Relaxed structures: TaNb3Bi4

A uniaxial stress strained TaNb3Bi4 along [001]. Positive strain is tensile. Indices refer to the conventional cell of the ordered crystal (Pmm2). On the tetragonal axes of the simpler crystal in which Nb and Ta aren't told apart, [001] is of the type <001>. The atoms and the rest of the lattice relaxed, so that the only stress is the imposed one.

TaNb3Bi4 (Pmm2), -2% uniaxial strain along [001], relaxed in PBE (VASP):
{"group": "Pmm2", "cell": {"a": 3.864, "b": 3.879, "c": 12.32}, "sites": [["Bi", "1a", 0, 0, 0.0793], ["Bi", "1b", 0, 0.5, 0.8297], ["Bi", "1c", 0.5, 0, 0.3296], ["Bi", "1d", 0.5, 0.5, 0.5798], ["Nb", "1a", 0, 0, 0.5028], ["Nb", "1c", 0.5, 0, 0.7531], ["Nb", "1d", 0.5, 0.5, 0.0036], ["Ta", "1b", 0, 0.5, 0.2525]]}

TaNb3Bi4 (Pmm2), -1% uniaxial strain along [001], relaxed in PBE (VASP):
{"group": "Pmm2", "cell": {"a": 3.853, "b": 3.867, "c": 12.446}, "sites": [["Bi", "1a", 0, 0, 0.0799], ["Bi", "1b", 0, 0.5, 0.8302], ["Bi", "1c", 0.5, 0, 0.3302], ["Bi", "1d", 0.5, 0.5, 0.5804], ["Nb", "1a", 0, 0, 0.5022], ["Nb", "1c", 0.5, 0, 0.7527], ["Nb", "1d", 0.5, 0.5, 0.0031], ["Ta", "1b", 0, 0.5, 0.252]]}

TaNb3Bi4 (Pmm2), +1% uniaxial strain along [001], relaxed in PBE (VASP):
{"group": "Pmm2", "cell": {"a": 3.827, "b": 3.847, "c": 12.697}, "sites": [["Bi", "1a", 0, 0, 0.0808], ["Bi", "1b", 0, 0.5, 0.8312], ["Bi", "1c", 0.5, 0, 0.3312], ["Bi", "1d", 0.5, 0.5, 0.5814], ["Nb", "1a", 0, 0, 0.5015], ["Nb", "1c", 0.5, 0, 0.7516], ["Nb", "1d", 0.5, 0.5, 0.0022], ["Ta", "1b", 0, 0.5, 0.2506]]}

TaNb3Bi4 (Pmm2), +2% uniaxial strain along [001], relaxed in PBE (VASP):
{"group": "Pmm2", "cell": {"a": 3.814, "b": 3.836, "c": 12.823}, "sites": [["Bi", "1a", 0, 0, 0.0813], ["Bi", "1b", 0, 0.5, 0.8317], ["Bi", "1c", 0.5, 0, 0.3316], ["Bi", "1d", 0.5, 0.5, 0.5819], ["Nb", "1a", 0, 0, 0.5011], ["Nb", "1c", 0.5, 0, 0.7511], ["Nb", "1d", 0.5, 0.5, 0.0017], ["Ta", "1b", 0, 0.5, 0.2501]]}

TaNb3Bi4 (Pmm2), +2% uniaxial strain along [001], other dimensions held, relaxed in PBE (VASP):
{"group": "Pmm2", "cell": {"a": 3.841, "b": 3.856, "c": 12.823}, "sites": [["Bi", "1a", 0, 0, 0.0811], ["Bi", "1b", 0, 0.5, 0.8316], ["Bi", "1c", 0.5, 0, 0.3314], ["Bi", "1d", 0.5, 0.5, 0.5817], ["Nb", "1a", 0, 0, 0.5011], ["Nb", "1c", 0.5, 0, 0.7514], ["Nb", "1d", 0.5, 0.5, 0.0019], ["Ta", "1b", 0, 0.5, 0.2503]]}
